Relaxed structures: RuSi

Films of RuSi with (001) faces were cut to different thicknesses. Each has the bulk's composition, and bare surfaces. The in-plane lattice was held at the bulk's, and all atoms relaxed.

The (001) surface of RuSi (P213), 4.7 Å film, relaxed in LDA:
8
Lattice="4.6643 0 0 0 4.6643 0 0 0 16.4454" pbc="T T F"
Si 1.39 3.801 6.726
Ru 3.742 3.198 6.761
Si 3.993 0.841 7.438
Ru 1.658 1.489 7.472
Si 3.003 3.173 9.007
Ru 0.674 3.821 8.973
Ru 3.254 0.866 9.684
Si 0.942 1.469 9.719

The (001) surface of RuSi (P213), 7.0 Å film, relaxed in LDA:
12
Lattice="4.6643 0 0 0 4.6643 0 0 0 18.7773" pbc="T T F"
Ru 3.933 3.145 6.698
Si 1.613 3.883 6.715
Si 3.957 0.803 7.4
Ru 1.684 1.649 7.621
Si 3.104 3.069 8.926
Ru 0.669 4.058 8.905
Ru 3.001 0.606 9.872
Si 0.772 1.595 9.851
Ru 4.016 3.015 11.157
Si 1.625 3.861 11.377
Si 3.946 0.781 12.063
Ru 1.601 1.519 12.079

The (001) surface of RuSi (P213), 9.3 Å film, relaxed in LDA:
16
Lattice="4.6643 0 0 0 4.6643 0 0 0 21.1091" pbc="T T F"
Ru 3.946 3.112 6.713
Si 1.63 3.867 6.736
Si 3.965 0.773 7.366
Ru 1.7 1.608 7.618
Si 3.068 3.077 8.927
Ru 0.643 4.045 8.919
Si 0.764 1.584 9.804
Ru 2.968 0.59 9.953
Ru 4.028 2.922 11.156
Si 1.568 3.917 11.305
Si 3.928 0.745 12.182
Ru 1.689 1.713 12.19
Ru 0.632 3.94 13.491
Si 3.031 3.105 13.743
Ru 3.051 0.78 14.396
Si 0.702 1.535 14.373

The (001) surface of RuSi (P213), 11.7 Å film, relaxed in LDA:
20
Lattice="4.6643 0 0 0 4.6643 0 0 0 23.441" pbc="T T F"
Ru 3.945 3.133 6.721
Si 1.626 3.889 6.741
Si 3.963 0.795 7.368
Ru 1.698 1.629 7.619
Si 3.069 3.105 8.927
Ru 0.644 4.067 8.931
Si 0.765 1.609 9.802
Ru 2.954 0.616 9.957
Ru 4.037 2.942 11.163
Si 1.588 3.91 11.305
Si 3.92 0.755 12.136
Ru 1.705 1.723 12.278
Ru 0.622 4.048 13.484
Si 3.097 3.055 13.639
Ru 2.976 0.598 14.51
Si 0.737 1.559 14.514
Ru 4.03 3.036 15.822
Si 1.631 3.87 16.073
Si 3.958 0.775 16.7
Ru 1.613 1.531 16.72
